Orthorhombic CrGeO3 from first principles

CrGeO3 was built from CuGeO3 (Pmma) by replacing Cu by Cr.

How was it computed?
The geometry is from r2SCAN+rVV10 (our DFT code, 500 eV cutoff) under symmetry constraints. Single-point runs followed with the hybrid HSE06 (our DFT code) and LDA (VASP). Values from rVV10 (our DFT code) follow a separate relaxation.

Computing times, on virtual CPUs of a shared AMD EPYC server
Method | k-points | One run
r2SCAN+rVV10 (our DFT code) | 4×11×7 | 1.8 min on 1 CPU
r2SCAN+rVV10 (VASP) | 4×11×7 | not given
rVV10 (our DFT code) | 4×11×7 | 65 s on 1 CPU
LDA (VASP) | 4×11×7 | not given
r2SCAN (our DFT code) | 4×11×7 | 62 s on 1 CPU
HSE06 (our DFT code) | 4×10×7 | 68 s on 8 CPUs
PBEsol+DMFT (w2dynamics) | 12×8×4 | not given
One run is the wall time to compute the 10-atom cell from scratch, at fixed geometry with those k-points, plus any analysis of its bands, orbitals and charges, which differs between methods. DMFT's k-points and times are for primitive cells, which can have fewer atoms, and one run covers its bands and all the iterations of its loop.

The density of states is a broadened average over interpolated bands, and can be 20% or more from the value at the Fermi level itself. Bulk CrGeO3 was computed with parallel spins. At its relaxed geometry under rVV10, the lower of two antiparallel starts ends about 85 meV per magnetic atom lower, so the moment, gap and stability given are not the ground state's.

Where are the atoms?
The crystal is orthorhombic, Pmma (No. 51), with a = 8.260 Å, b = 3.003 Å, c = 4.972 Å. Its sites are O 2e (1/4, 0, 0.632), 4j (0.079, 1/2, 0.230); Cr 2a (0, 0, 0); Ge 2f (1/4, 1/2, 0.435).

What does the calculation predict?
Band gap (eV): r2SCAN+rVV10 gives 0.04, HSE06 gives 1.57, rVV10 gives 0.00, LDA gives 0.00
Formation energy (eV/atom): r2SCAN+rVV10 gives −1.842, rVV10 gives −1.617
Spin moment per atom (μB): r2SCAN+rVV10 gives 0.80, HSE06 gives 0.80, rVV10 gives 0.77, LDA gives 0.79
Volume per atom (Å³): r2SCAN+rVV10 gives 12.33, rVV10 gives 12.68
Density of states at E_F (states/eV per atom): rVV10 gives 0.31, LDA gives 0.23
Highest phonon at Γ (cm⁻¹): rVV10 gives 725

The r2SCAN+rVV10 gap is so narrow that the bands may be crossed or inverted. Dynamical mean-field theory (PBEsol+DMFT in w2dynamics; U = 5.7 eV and J = 0.7 eV on Cr d; a static U of 8 eV on O p) describes the paramagnet at 600 K. Such results depend on U and J, and a gap is typically 0.6 eV off. The paramagnet is an insulator, whose gap is set by a wide band with few states. It has a gap of about 2.0 eV and unscreened d moments of up to 3.9 μB.

What is known of its stability?
At 0 K, rVV10 finds almost no stiffness against one strain.